Relaxed structures: LiNbO3

The crystal structure of LiNbO3 was changed from R-3c to Cc or C2/m. The composition was held, and the atoms and the lattice relaxed within each structure's symmetry.

LiNbO3 (R-3c), unstable to distortion according to a learned potential, relaxed in PW91 (SIESTA):
{"group": "R-3c", "cell": {"a": 5.254, "c": 13.73}, "sites": [["Li", "6a", 0, 0, 0.25], ["Nb", "6b", 0, 0, 0], ["O", "18e", 0, 0.3827, 0.75]]}

LiNbO3 (R3c), relaxed in PW91 (SIESTA):
{"group": "R3c", "cell": {"a": 5.214, "c": 13.966}, "sites": [["Li", "6a", 0, 0, 0.2914], ["Nb", "6a", 0, 0, 0.0114], ["O", "18b", 0.0498, 0.3431, 0.5752]]}

LiNbO3 (C2/m), relaxed in PW91 (SIESTA):
{"group": "C2/m", "cell": {"a": 5.087, "b": 9.73, "c": 5.144, "beta": 101.4}, "sites": [["Li", "4h", 0, 0.3371, 0.5], ["Nb", "4g", 0, 0.1562, 0], ["O", "4i", 0.1958, 0, 0.2013], ["O", "8j", 0.2435, 0.2086, 0.7651]]}
